Relaxed structures: Sn2Si3Ge5

In Sn2Si3Ge5, one Ge atom in 15 (site 2 of 5) was replaced by P, As or Sb. All runs used one cell of 30 atoms, in which the atoms and the lattice relaxed.

Sn2Si3Ge5 (Cm), relaxed in r2SCAN (VASP):
{"group": "Cm", "cell": {"a": 7.061, "b": 4.091, "c": 16.86, "beta": 97.98}, "sites": [["Ge", "2a", 0.0478, 0.5, 0.644], ["Ge", "2a", 0.1528, 0, 0.4569], ["Ge", "2a", 0.2462, 0.5, 0.2376], ["Ge", "2a", 0.3496, 0, 0.0499], ["Ge", "2a", 0.4555, 0.5, 0.8634], ["Si", "2a", 0.0015, 0, 0.0059], ["Si", "2a", 0.1992, 0, 0.5994], ["Si", "2a", 0.398, 0, 0.1939], ["Sn", "2a", 0.1009, 0.5, 0.8027], ["Sn", "2a", 0.2984, 0.5, 0.3961]]}

P substituting for Ge (site 2 of 5) in Sn2Si3Ge5 (Cm), 1 in 15, relaxed in r2SCAN (VASP):
30
Lattice="0.0182 7.0805 0.0052 6.141 -3.5245 0.0052 -2.0745 -1.1977 -16.5937" pbc="T T T"
Ge 2.037 -1.18 -14.308
Ge -0.01 2.345 -14.32
Ge 4.085 2.365 -14.315
Sn 4.085 -2.359 -13.308
Sn 2.041 1.182 -13.308
Sn -0.003 4.711 -13.325
Ge 4.08 -2.364 -10.662
Ge 2.034 1.181 -10.662
Ge -0.009 4.708 -10.671
Si -0.002 -0.017 -9.949
Si 4.07 -0.007 -9.946
Si 2.044 3.552 -9.944
Ge -0.018 -0.009 -7.562
Ge 4.085 0.002 -7.559
Ge 2.042 3.535 -7.557
Sn -0.007 2.353 -6.58
Sn 4.093 2.363 -6.575
Sn 2.036 -1.181 -6.549
Ge 0 2.348 -3.956
Ge 4.093 2.371 -3.951
P 2.049 -1.173 -3.914
Si 4.067 -2.312 -3.225
Si 2.072 1.144 -3.225
Si 0.031 4.731 -3.235
Ge 4.075 -2.337 -0.828
Ge 2.055 1.163 -0.828
Ge 0.025 4.728 -0.835
Si -0.004 0.004 -0.115
Si 4.111 0.017 -0.1
Si 2.061 3.54 -0.11

P substituting for Ge (site 2 of 5) in Sn2Si3Ge5 (Cm), 1 in 15, relaxed in PBEsol (GPAW):
30
Lattice="0.0294 7.0701 0.0073 6.1376 -3.5096 0.0073 -2.0856 -1.2041 -16.5848" pbc="T T T"
Ge 2.029 -1.18 -14.295
Ge -0.016 2.334 -14.31
Ge 4.079 2.363 -14.302
Sn 4.081 -2.351 -13.289
Sn 2.04 1.183 -13.289
Sn 0 4.702 -13.312
Ge 4.072 -2.361 -10.652
Ge 2.027 1.18 -10.652
Ge -0.014 4.694 -10.665
Si -0.006 -0.022 -9.948
Si 4.063 -0.005 -9.941
Si 2.043 3.549 -9.94
Ge -0.025 -0.015 -7.553
Ge 4.077 0.003 -7.546
Ge 2.04 3.53 -7.546
Sn -0.006 2.347 -6.57
Sn 4.095 2.365 -6.563
Sn 2.031 -1.179 -6.53
Ge 0.004 2.344 -3.952
P 2.042 -1.172 -3.91
Ge 4.098 2.375 -3.945
Si 4.058 -2.296 -3.23
Si 2.076 1.136 -3.23
Si 0.05 4.731 -3.241
Ge 4.072 -2.326 -0.826
Ge 2.058 1.163 -0.826
Ge 0.034 4.722 -0.835
Si -0.002 0.007 -0.125
Si 4.118 0.027 -0.107
Si 2.07 3.538 -0.118

As substituting for Ge (site 2 of 5) in Sn2Si3Ge5 (Cm), 1 in 15, relaxed in r2SCAN (VASP):
30
Lattice="0.0058 7.1173 0.0011 6.1666 -3.5536 0.0011 -2.0622 -1.1906 -16.616" pbc="T T T"
Ge 2.053 -1.186 -14.324
Ge 0 2.371 -14.33
Ge 4.113 2.375 -14.328
Sn 4.111 -2.37 -13.336
Sn 2.057 1.188 -13.336
Sn 0 4.743 -13.337
Ge 4.107 -2.374 -10.687
Ge 2.051 1.187 -10.687
Ge -0.001 4.742 -10.685
Si 0.002 -0.006 -9.981
Si 4.101 -0.003 -9.982
Si 2.055 3.565 -9.98
Ge -0.016 0.004 -7.591
Ge 4.118 0.006 -7.59
Ge 2.055 3.545 -7.59
Sn 2.052 -1.187 -6.632
Sn -0.001 2.371 -6.6
Sn 4.112 2.374 -6.599
Ge 0.002 2.366 -3.968
Ge 4.11 2.379 -3.967
As 2.057 -1.184 -3.931
Si 4.157 -2.388 -3.209
Si 2.064 1.237 -3.209
Si -0.046 4.716 -3.214
Ge 4.107 -2.365 -0.81
Ge 2.059 1.182 -0.81
Ge 0.007 4.747 -0.813
Si 0.001 0.002 -0.101
Si 4.115 0.005 -0.094
Si 2.061 3.56 -0.099

As substituting for Ge (site 2 of 5) in Sn2Si3Ge5 (Cm), 1 in 15, relaxed in PBEsol (GPAW):
30
Lattice="0.008 7.1145 0.0014 6.1653 -3.5503 0.0014 -2.0636 -1.1914 -16.5991" pbc="T T T"
Ge 2.052 -1.185 -14.304
Ge 0 2.368 -14.31
Ge 4.112 2.375 -14.308
Sn 4.111 -2.367 -13.317
Sn 2.058 1.189 -13.317
Sn 0.002 4.741 -13.319
Ge 4.105 -2.373 -10.675
Ge 2.05 1.187 -10.675
Ge -0.002 4.739 -10.674
Si 0.002 -0.007 -9.978
Si 4.099 -0.003 -9.979
Si 2.056 3.565 -9.977
Ge -0.018 0.003 -7.582
Ge 4.116 0.006 -7.581
Ge 2.054 3.543 -7.581
Sn 2.051 -1.186 -6.622
Sn -0.001 2.369 -6.594
Sn 4.112 2.374 -6.592
Ge 0.002 2.365 -3.968
Ge 4.11 2.379 -3.966
As 2.056 -1.183 -3.929
Si 4.15 -2.383 -3.208
Si 2.064 1.23 -3.208
Si -0.038 4.718 -3.215
Ge 4.105 -2.362 -0.803
Ge 2.06 1.181 -0.803
Ge 0.01 4.746 -0.808
Si 0.002 0.003 -0.105
Si 4.117 0.007 -0.099
Si 2.064 3.559 -0.104

Sb substituting for Ge (site 2 of 5) in Sn2Si3Ge5 (Cm), 1 in 15, relaxed in r2SCAN (VASP):
30
Lattice="0.0097 7.1546 0.0034 6.2009 -3.5689 0.0034 -2.0842 -1.2033 -16.6783" pbc="T T T"
Ge 2.05 -1.2 -14.37
Ge -0.005 2.387 -14.365
Ge 4.138 2.382 -14.362
Sn 4.124 -2.381 -13.395
Sn 2.063 1.187 -13.395
Sn 0 4.766 -13.375
Ge 4.117 -2.386 -10.742
Ge 2.056 1.184 -10.742
Ge 0.001 4.766 -10.727
Si -0.015 -0.002 -10.042
Si 4.129 0.001 -10.044
Si 2.064 3.568 -10.038
Ge -0.042 0.011 -7.649
Ge 4.155 0.016 -7.65
Ge 2.062 3.538 -7.645
Sn 2.058 -1.195 -6.786
Sn -0.007 2.381 -6.63
Sn 4.131 2.383 -6.626
Ge 0.002 2.38 -3.979
Ge 4.136 2.392 -3.975
Sb 2.068 -1.189 -3.942
Si 4.281 -2.453 -3.172
Si 2.08 1.359 -3.172
Si -0.147 4.681 -3.176
Ge 4.144 -2.383 -0.773
Ge 2.072 1.206 -0.773
Ge -0.006 4.762 -0.775
Si 0.012 -0.002 -0.079
Si 4.13 0.002 -0.078
Si 2.077 3.591 -0.075

Sb substituting for Ge (site 2 of 5) in Sn2Si3Ge5 (Cm), 1 in 15, relaxed in PBEsol (GPAW):
30
Lattice="0.0075 7.1565 0.0027 6.2014 -3.5718 0.0027 -2.0808 -1.2013 -16.6484" pbc="T T T"
Ge 2.054 -1.198 -14.339
Ge -0.003 2.389 -14.332
Ge 4.139 2.383 -14.329
Sn 4.126 -2.382 -13.367
Sn 2.065 1.188 -13.367
Sn 0.002 4.769 -13.349
Ge 4.12 -2.386 -10.721
Ge 2.058 1.185 -10.721
Ge 0.001 4.769 -10.707
Si -0.013 -0.001 -10.033
Si 4.13 0 -10.036
Si 2.065 3.569 -10.031
Ge -0.042 0.015 -7.633
Ge 4.16 0.017 -7.635
Ge 2.064 3.537 -7.63
Sn 2.06 -1.195 -6.78
Sn -0.006 2.383 -6.618
Sn 4.133 2.384 -6.616
Ge 0.001 2.381 -3.977
Ge 4.135 2.391 -3.974
Sb 2.067 -1.191 -3.948
Si 4.266 -2.449 -3.169
Si 2.076 1.343 -3.169
Si -0.133 4.691 -3.173
Ge 4.141 -2.384 -0.764
Ge 2.07 1.202 -0.764
Ge -0.003 4.766 -0.766
Si 0.009 -0.001 -0.082
Si 4.132 0.002 -0.085
Si 2.076 3.589 -0.079
